Relaxed structures: La2PdAu3Ge4

In La2PdAu3Ge4, one Au atom in 9 (4-fold site) was replaced by Cu or Cd. All runs used one cell of 30 atoms, in which the atoms and the lattice relaxed.

La2PdAu3Ge4 (C222), relaxed in PBEsol:
{"group": "C222", "cell": {"a": 6.196, "b": 6.208, "c": 10.484}, "sites": [["Au", "2b", 0, 0.5, 0], ["Au", "4k", 0.25, 0.25, 0.3663], ["Ge", "2c", 0, 0.5, 0.5], ["Ge", "2d", 0, 0, 0.5], ["Ge", "4k", 0.25, 0.25, 0.1274], ["La", "4k", 0.25, 0.25, 0.7562], ["Pd", "2a", 0, 0, 0]]}

Cu substituting for Au (4-fold site) in La2PdAu3Ge4 (C222), 1 in 9, relaxed in PBEsol:
{"group": "C222", "cell": {"a": 6.177, "b": 18.456, "c": 10.498}, "sites": [["Au", "4g", 0, 0.1652, 0], ["Au", "4k", 0.25, 0.25, 0.3661], ["Au", "8l", 0.2499, 0.0832, 0.6379], ["Cu", "2b", 0, 0.5, 0], ["Ge", "2c", 0, 0.5, 0.5], ["Ge", "2d", 0, 0, 0.5], ["Ge", "4h", 0, 0.1658, 0.5], ["Ge", "4h", 0, 0.3341, 0.5], ["Ge", "4k", 0.25, 0.25, 0.1274], ["Ge", "8l", 0.238, 0.4205, 0.8775], ["La", "4k", 0.25, 0.25, 0.7575], ["La", "8l", 0.2489, 0.083, 0.2409], ["Pd", "2a", 0, 0, 0], ["Pd", "4g", 0, 0.3333, 0]]}

Cd substituting for Au (4-fold site) in La2PdAu3Ge4 (C222), 1 in 9, relaxed in PBEsol:
{"group": "C222", "cell": {"a": 6.215, "b": 18.593, "c": 10.529}, "sites": [["Au", "4g", 0, 0.1675, 0], ["Au", "4k", 0.25, 0.25, 0.3642], ["Au", "8l", 0.2497, 0.4164, 0.6309], ["Cd", "2b", 0, 0.5, 0], ["Ge", "2c", 0, 0.5, 0.5], ["Ge", "2d", 0, 0, 0.5], ["Ge", "4h", 0, 0.1677, 0.5], ["Ge", "4h", 0, 0.3323, 0.5], ["Ge", "4k", 0.25, 0.25, 0.126], ["Ge", "8l", 0.2427, 0.0849, 0.8682], ["La", "4k", 0.25, 0.25, 0.7569], ["La", "8l", 0.2486, 0.0836, 0.2485], ["Pd", "2a", 0, 0, 0], ["Pd", "4g", 0, 0.3353, 0]]}
